Relaxed structures: BaLa2Zn3

Films of BaLa2Zn3 were cut with (110) or (101) faces. Each has the bulk's composition, and bare surfaces. Indices refer to the conventional cell of the ordered crystal (P4/mmm). The in-plane lattice was held at the bulk's, and all atoms relaxed.

The (101) surface of BaLa2Zn3 (P4/mmm), 14.3 Å film, relaxed in r2SCAN:
24
Lattice="12.219 0 0 0 3.8489 0 0 0 26.2237" pbc="T T F"
Zn 2.34 1.924 6.735
La 6.737 0 6.803
Ba 11.202 0 7.507
Zn 4.663 1.924 8.074
Zn 8.462 1.924 8.516
La 2.445 0 9.121
La 6.264 0 10.141
Zn 0.134 1.924 10.257
Ba 9.736 0 11.242
Zn 3.918 1.924 11.252
La 1.441 0 12.543
Zn 6.948 1.924 12.601
Zn 11.417 1.924 13.623
La 4.705 0 13.681
Ba 8.629 0 14.981
Zn 2.228 1.924 14.971
Zn 6.013 1.924 15.967
La 12.101 0 16.083
La 3.701 0 17.103
Zn 9.903 1.924 17.707
Zn 1.483 1.924 18.15
Ba 7.164 0 18.717
La 11.628 0 19.421
Zn 3.807 1.924 19.488

The (101) surface of BaLa2Zn3 (P4/mmm), 14.3 Å film, relaxed in PBEsol:
24
Lattice="11.9886 0 0 0 3.7797 0 0 0 26.2237" pbc="T T F"
La 6.635 0 6.943
Zn 2.233 1.89 6.859
Ba 11.019 0 7.616
Zn 4.576 1.89 8.205
Zn 8.356 1.89 8.638
La 2.365 0 9.218
La 6.179 0 10.203
Zn 0.086 1.89 10.337
Ba 9.513 0 11.293
Zn 3.865 1.89 11.26
La 1.444 0 12.552
Zn 6.827 1.89 12.647
Zn 11.192 1.89 13.577
La 4.587 0 13.671
Ba 8.506 0 14.931
Zn 2.165 1.89 14.964
Zn 5.945 1.89 15.886
La 11.839 0 16.021
La 3.665 0 17.005
Zn 9.663 1.89 17.586
Zn 1.455 1.89 18.018
Ba 7 0 18.608
La 11.384 0 19.281
Zn 3.797 1.89 19.364
